Relaxed structures: CaSe2O5

In CaSe2O5, every Se atom was replaced by Si, S or Te. Each began in the structure of CaSe2O5, and the atoms and the lattice relaxed within its symmetry.

CaSe2O5 (C2/c), relaxed in PBEsol (VASP):
{"group": "C2/c", "cell": {"a": 8.161, "b": 11.611, "c": 6.008, "beta": 117.37}, "sites": [["Ca", "4e", 0, 0.0891, 0.75], ["O", "4e", 0, 0.4195, 0.75], ["O", "8f", 0.1618, 0.0641, 0.1864], ["O", "8f", 0.1914, 0.2257, 0.7182], ["Se", "8f", 0.1474, 0.362, 0.6159]]}

CaS2O5 (C2/c), held on the lattice of CaSe2O5, relaxed in PBEsol (VASP):
{"group": "C2/c", "cell": {"a": 8.161, "b": 11.611, "c": 6.009, "beta": 117.38}, "sites": [["Ca", "4e", 0, 0.0942, 0.75], ["O", "4e", 0, 0.4242, 0.75], ["O", "8f", 0.1712, 0.2456, 0.7231], ["O", "8f", 0.179, 0.0651, 0.1845], ["S", "8f", 0.1456, 0.3688, 0.6431]]}
